Relaxed structures: MgZnO2

Films of MgZnO2 with (010) faces were cut to different thicknesses. Each has the bulk's composition, and bare surfaces. Indices refer to the conventional cell of the ordered crystal (Cmmm). On the tetragonal axes of the simpler crystal in which Mg and Zn aren't told apart, (010) is of the type {110}. The in-plane lattice was held at the bulk's, and all atoms relaxed.

The (010) surface of MgZnO2 (Cmmm), 3.9 Å film, relaxed in PBE (VASP):
8
Lattice="3.3022 0 0 0 7.8813 0 0 0 15.9213" pbc="T T F"
O 0 0 6.569
Mg 1.651 3.941 6.598
Zn 0 1.325 7.961
O 1.651 2.565 7.961
O 1.651 5.316 7.961
Zn 0 6.556 7.961
Mg 1.651 3.941 9.324
O 0 0 9.353

The (010) surface of MgZnO2 (Cmmm), 7.9 Å film, relaxed in PBE (VASP):
16
Lattice="3.3022 0 0 0 7.8813 0 0 0 19.8649" pbc="T T F"
O 0 0 6.444
Mg 1.651 3.941 6.691
Zn 0 1.354 7.79
Zn 0 6.527 7.79
O 1.651 2.524 7.966
O 1.651 5.357 7.966
O 0 0 9.376
Mg 1.651 3.941 9.481
Mg 1.651 0 10.384
O 0 3.941 10.489
O 1.651 1.417 11.899
O 1.651 6.465 11.899
Zn 0 2.586 12.074
Zn 0 5.295 12.074
Mg 1.651 0 13.174
O 0 3.941 13.421

The (010) surface of MgZnO2 (Cmmm), 11.8 Å film, relaxed in PBE (VASP):
24
Lattice="3.3022 0 0 0 7.8813 0 0 0 23.8084" pbc="T T F"
O 0 0 6.46
Mg 1.651 3.941 6.666
Zn 0 1.346 7.817
Zn 0 6.535 7.817
O 1.651 2.527 7.95
O 1.651 5.354 7.95
O 0 0 9.405
Mg 1.651 3.941 9.439
Mg 1.651 0 10.453
O 0 3.941 10.456
O 1.651 1.418 11.904
Zn 0 2.5 11.904
Zn 0 5.381 11.904
O 1.651 6.463 11.904
Mg 1.651 0 13.356
O 0 3.941 13.352
O 0 0 14.403
Mg 1.651 3.941 14.369
O 1.651 2.527 15.858
O 1.651 5.354 15.858
Zn 0 1.346 15.991
Zn 0 6.535 15.991
Mg 1.651 3.941 17.142
O 0 0 17.349
